Relaxed structures: Sc3InN4

In Sc3InN4, one N atom in 16 (site 2 of 3) was replaced by C, O or S. All runs used one cell of 32 atoms, in which the atoms and the lattice relaxed.

Sc3InN4 (Fmmm), relaxed in PBE (Quantum ESPRESSO):
{"group": "Fmmm", "cell": {"a": 6.428, "b": 9.161, "c": 12.902}, "sites": [["In", "8i", 0, 0, 0.1249], ["N", "8d", 0.25, 0, 0.25], ["N", "8g", 0.2423, 0, 0.5], ["N", "16m", 0, 0.2414, 0.3749], ["Sc", "8e", 0.25, 0.25, 0], ["Sc", "8f", 0.25, 0.25, 0.25], ["Sc", "8i", 0, 0, 0.3747]]}

C substituting for N (site 2 of 3) in Sc3InN4 (Fmmm), 1 in 16, spin-polarized, relaxed in PBE (Quantum ESPRESSO):
{"group": "C2/m", "cell": {"a": 12.938, "b": 9.225, "c": 6.41, "beta": 90.38}, "sites": [["C", "2d", 0, 0.5, 0.5], ["In", "4i", 0.1247, 0.5, 0.7455], ["In", "4i", 0.1253, 0, 0.2504], ["N", "2a", 0, 0, 0], ["N", "2b", 0, 0.5, 0], ["N", "2c", 0, 0, 0.5], ["N", "4i", 0.248, 0, 0.5087], ["N", "4i", 0.2494, 0.5, 0.0038], ["N", "8j", 0.1253, 0.2582, 0.2492], ["N", "8j", 0.1255, 0.2391, 0.7514], ["Sc", "4e", 0.25, 0.25, 0], ["Sc", "4f", 0.25, 0.25, 0.5], ["Sc", "4g", 0, 0.2491, 0], ["Sc", "4h", 0, 0.248, 0.5], ["Sc", "4i", 0.1251, 0, 0.7507], ["Sc", "4i", 0.1268, 0.5, 0.2477]]}

O substituting for N (site 2 of 3) in Sc3InN4 (Fmmm), 1 in 16, relaxed in PBE (Quantum ESPRESSO):
{"group": "C2/m", "cell": {"a": 12.917, "b": 9.121, "c": 6.433, "beta": 90.29}, "sites": [["In", "4i", 0.1249, 0, 0.251], ["In", "4i", 0.1285, 0.5, 0.7431], ["N", "2a", 0, 0, 0], ["N", "2c", 0, 0, 0.5], ["N", "2d", 0, 0.5, 0.5], ["N", "4i", 0.2482, 0.5, 0.0066], ["N", "4i", 0.2496, 0, 0.5114], ["N", "8j", 0.1238, 0.2437, 0.7516], ["N", "8j", 0.1247, 0.2586, 0.2493], ["O", "2b", 0, 0.5, 0], ["Sc", "4e", 0.25, 0.25, 0], ["Sc", "4f", 0.25, 0.25, 0.5], ["Sc", "4g", 0, 0.244, 0], ["Sc", "4h", 0, 0.2508, 0.5], ["Sc", "4i", 0.1245, 0, 0.7486], ["Sc", "4i", 0.1274, 0.5, 0.2529]]}

S substituting for N (site 2 of 3) in Sc3InN4 (Fmmm), 1 in 16, relaxed in PBE (Quantum ESPRESSO):
{"group": "C2/m", "cell": {"a": 13.065, "b": 9.234, "c": 6.501, "beta": 90.07}, "sites": [["In", "4i", 0.1242, 0, 0.2478], ["In", "4i", 0.1354, 0.5, 0.7665], ["N", "2a", 0, 0, 0], ["N", "2b", 0, 0.5, 0], ["N", "2c", 0, 0, 0.5], ["N", "4i", 0.2465, 0, 0.9898], ["N", "4i", 0.2494, 0, 0.5072], ["N", "8j", 0.1249, 0.2412, 0.7506], ["N", "8j", 0.1262, 0.2565, 0.248], ["S", "2d", 0, 0.5, 0.5], ["Sc", "4e", 0.25, 0.25, 0], ["Sc", "4f", 0.25, 0.25, 0.5], ["Sc", "4g", 0, 0.2524, 0], ["Sc", "4h", 0, 0.2314, 0.5], ["Sc", "4i", 0.1243, 0, 0.7543], ["Sc", "4i", 0.1346, 0.5, 0.2352]]}
